Relaxed structures: LuAlO3

Biaxial strain was applied to LuAlO3 in the (10-10) plane. Positive strain is tensile. Indices refer to the conventional cell of the ordered crystal (P63/mmc). The atoms and the rest of the lattice relaxed, so that the only stress is the imposed one.

LuAlO3 (P63/mmc), -0.5% biaxial strain in the (10-10) plane, relaxed in r2SCAN (VASP):
{"group": "Cmcm", "cell": {"a": 3.359, "b": 5.877, "c": 11.432}, "sites": [["Al", "4c", 0, 0.334, 0.25], ["Lu", "4a", 0, 0, 0], ["O", "4c", 0, 0.0012, 0.25], ["O", "8f", 0, 0.3323, 0.0914]]}

LuAlO3 (P63/mmc), -0.5% biaxial strain in the (10-10) plane, relaxed in PBEsol (VASP):
{"group": "Cmcm", "cell": {"a": 3.352, "b": 5.864, "c": 11.437}, "sites": [["Al", "4c", 0, 0.334, 0.25], ["Lu", "4a", 0, 0, 0], ["O", "4c", 0, 0.0013, 0.25], ["O", "8f", 0, 0.3323, 0.0908]]}

LuAlO3 (P63/mmc), -1% biaxial strain in the (10-10) plane, relaxed in r2SCAN (VASP):
{"group": "Cmcm", "cell": {"a": 3.342, "b": 5.907, "c": 11.374}, "sites": [["Al", "4c", 0, 0.3349, 0.25], ["Lu", "4a", 0, 0, 0], ["O", "4c", 0, 0.0024, 0.25], ["O", "8f", 0, 0.3314, 0.0912]]}

LuAlO3 (P63/mmc), -1% biaxial strain in the (10-10) plane, relaxed in PBEsol (VASP):
{"group": "Cmcm", "cell": {"a": 3.335, "b": 5.894, "c": 11.38}, "sites": [["Al", "4c", 0, 0.3347, 0.25], ["Lu", "4a", 0, 0, 0], ["O", "4c", 0, 0.0025, 0.25], ["O", "8f", 0, 0.3314, 0.0906]]}

LuAlO3 (P63/mmc), -1.5% biaxial strain in the (10-10) plane, relaxed in r2SCAN (VASP):
{"group": "Cmcm", "cell": {"a": 3.325, "b": 5.937, "c": 11.317}, "sites": [["Al", "4c", 0, 0.3357, 0.25], ["Lu", "4a", 0, 0, 0], ["O", "4c", 0, 0.0035, 0.25], ["O", "8f", 0, 0.3304, 0.091]]}

LuAlO3 (P63/mmc), -1.5% biaxial strain in the (10-10) plane, relaxed in PBEsol (VASP):
{"group": "Cmcm", "cell": {"a": 3.318, "b": 5.924, "c": 11.322}, "sites": [["Al", "4c", 0, 0.3354, 0.25], ["Lu", "4a", 0, 0, 0], ["O", "4c", 0, 0.0037, 0.25], ["O", "8f", 0, 0.3304, 0.0904]]}

LuAlO3 (P63/mmc), -1.5% biaxial strain in the (10-10) plane, other dimensions held, relaxed in r2SCAN (VASP):
{"group": "Cmcm", "cell": {"a": 3.325, "b": 5.848, "c": 11.317}, "sites": [["Al", "4c", 0, 0.3342, 0.25], ["Lu", "4a", 0, 0, 0], ["O", "4c", 0, 0.0018, 0.25], ["O", "8f", 0, 0.3317, 0.0913]]}

LuAlO3 (P63/mmc), -1.5% biaxial strain in the (10-10) plane, other dimensions held, relaxed in PBEsol (VASP):
{"group": "Cmcm", "cell": {"a": 3.318, "b": 5.835, "c": 11.322}, "sites": [["Al", "4c", 0, 0.3342, 0.25], ["Lu", "4a", 0, 0, 0], ["O", "4c", 0, 0.0019, 0.25], ["O", "8f", 0, 0.3318, 0.0907]]}
